ScInGa2S6 (R3)

This crystal was modelled from ScInGa2O6 (R3; itself made from In2O3 by substitution) by replacing O by S.

The geometry is from PBEsol (VASP, 520 eV cutoff) under symmetry constraints. Values from the machine-learned potential SevenNet-0 follow a separate relaxation.

Computing times, on virtual CPUs of a shared server
Method | k-points | One run
PBEsol (VASP) | 5×5×5 | 3.1 min on 1 CPU
SevenNet-0 | n/a | under 1 s on 1 CPU
One run is the wall time to compute the 10-atom cell from scratch, at fixed geometry with those k-points, plus any analysis of its bands, orbitals and charges, which differs between methods.

The formation energy's elemental references include the S8 molecule. In PBEsol, the valence edge lies off the points of symmetry and was only roughly located, which at times puts the hole mass 10% or more off.

The crystal is trigonal (R3). Its primitive cell in extended XYZ format, in Å:
10
Lattice="3.1492 -1.8182 -5.7125 -3.1492 -1.8182 -5.7125 0 3.6363 -5.7125" pbc="T T T"
S -2.15 -0.171 -10.084
S 0.927 1.948 -10.084
S 1.223 -1.776 -10.084
S 2.101 0.244 -7.113
S -1.262 1.698 -7.113
S -0.839 -1.942 -7.113
Sc 0 0 -14.607
Ga 0 0 -5.936
Ga 0 0 -11.126
In 0 0 -2.429

Sc has 6 S at 2.52 to 2.60 Å; In has 6 S at 2.53 to 2.74 Å; Ga has 6 S at 2.40 to 2.54 Å.

Property | PBEsol | SevenNet-0
Band gap (eV) | 1.21 | n/a
Formation energy (eV/atom) | −0.880 | −0.822
Volume per atom (Å³) | 19.63 | 20.34
Bulk modulus (GPa) | n/a | 74
Harmonic-mean electron mass (m_e) | 0.403 | n/a
Harmonic-mean hole mass (m_e) | 0.85 | n/a

In PBEsol the gap is indirect; the valence edge is mainly S p.

At 0 K, SevenNet-0 finds no imaginary vibration in a supercell of 80 atoms.